Relaxed structures: Sn

In pure Sn at 0.5 GPa, every Sn atom was replaced by Ge, As or Bi. Each began in the structure of Sn, and the atoms and the lattice relaxed at 0.5 GPa within its symmetry.

Ge (Im-3m), at 0.5 GPa, relaxed in PBE (VASP):
{"group": "Im-3m", "cell": {"a": 3.369}, "sites": [["Ge", "2a", 0, 0, 0]]}

As (Im-3m), at 0.5 GPa, relaxed in PBE (VASP):
{"group": "Im-3m", "cell": {"a": 3.356}, "sites": [["As", "2a", 0, 0, 0]]}

Bi (Im-3m), at 0.5 GPa, relaxed in PBE (VASP):
{"group": "Im-3m", "cell": {"a": 3.967}, "sites": [["Bi", "2a", 0, 0, 0]]}
